Relaxed structures: Pt2Si3

In Pt2Si3, every Pt atom was replaced by Ni, Pd or Ir. Each began in the structure of Pt2Si3, and the atoms and the lattice relaxed within its symmetry.

Pt2Si3 (P-3m1), unstable to distortion according to a learned potential, relaxed in PBE (VASP):
{"group": "P-3m1", "cell": {"a": 4.014, "c": 5.835}, "sites": [["Pt", "2d", "1/3", "2/3", 0.2199], ["Si", "1a", 0, 0, 0], ["Si", "2d", "1/3", "2/3", 0.64]]}

Ni2Si3 (P-3m1), unstable to distortion according to a learned potential, relaxed in PBE (VASP):
{"group": "P-3m1", "cell": {"a": 3.843, "c": 5.044}, "sites": [["Ni", "2d", "1/3", "2/3", 0.1837], ["Si", "1a", 0, 0, 0], ["Si", "2d", "1/3", "2/3", 0.6452]]}

Ni2Si3 (P-3m1), held on the lattice of Pt2Si3, relaxed in PBE (VASP):
{"group": "P-3m1", "cell": {"a": 4.014, "c": 5.835}, "sites": [["Ni", "2d", "1/3", "2/3", 0.2183], ["Si", "1a", 0, 0, 0], ["Si", "2d", "1/3", "2/3", 0.6363]]}
